Relaxed structures: Cs2Se5

In Cs2Se5, every Cs atom was replaced by K or Rb. Each began in the structure of Cs2Se5, and the atoms and the lattice relaxed within its symmetry.

Cs2Se5 (P212121), relaxed in PBE (GPAW):
{"group": "P2_12_12_1", "cell": {"a": 7.165, "b": 7.427, "c": 21.13}, "sites": [["Cs", "4a", 0.0952, 0.3196, 0.8162], ["Cs", "4a", 0.1171, 0.0701, 0.4965], ["Se", "4a", 0.0509, 0.7613, 0.1835], ["Se", "4a", 0.0746, 0.0589, 0.1397], ["Se", "4a", 0.08, 0.8276, 0.8511], ["Se", "4a", 0.0915, 0.5758, 0.456], ["Se", "4a", 0.2276, 0.4255, 0.6276]]}

K2Se5 (P212121), relaxed in PBE (GPAW):
{"group": "P2_12_12_1", "cell": {"a": 6.655, "b": 6.866, "c": 20.212}, "sites": [["K", "4a", 0.0863, 0.3953, 0.816], ["K", "4a", 0.1526, 0.037, 0.4848], ["Se", "4a", 0.0383, 0.7116, 0.1897], ["Se", "4a", 0.0648, 0.03, 0.1387], ["Se", "4a", 0.1011, 0.9012, 0.8408], ["Se", "4a", 0.1217, 0.5322, 0.4616], ["Se", "4a", 0.2359, 0.4958, 0.6299]]}

Rb2Se5 (P212121), relaxed in PBE (GPAW):
{"group": "P2_12_12_1", "cell": {"a": 6.87, "b": 7.123, "c": 20.49}, "sites": [["Rb", "4a", 0.0932, 0.3378, 0.8158], ["Rb", "4a", 0.1261, 0.0662, 0.4951], ["Se", "4a", 0.0445, 0.7506, 0.1865], ["Se", "4a", 0.0742, 0.0603, 0.1401], ["Se", "4a", 0.0938, 0.8471, 0.8477], ["Se", "4a", 0.1013, 0.5698, 0.4587], ["Se", "4a", 0.2301, 0.4444, 0.6271]]}

Rb2Se5 (P212121), held on the lattice of Cs2Se5, relaxed in PBE (GPAW):
{"group": "P2_12_12_1", "cell": {"a": 7.168, "b": 7.423, "c": 21.132}, "sites": [["Rb", "4a", 0.1123, 0.4306, 0.8162], ["Rb", "4a", 0.1435, 0.0309, 0.4747], ["Se", "4a", 0.0706, 0.6855, 0.182], ["Se", "4a", 0.0826, 0.5147, 0.4547], ["Se", "4a", 0.0886, 0.9887, 0.1409], ["Se", "4a", 0.0972, 0.9348, 0.8359], ["Se", "4a", 0.2082, 0.5058, 0.63]]}
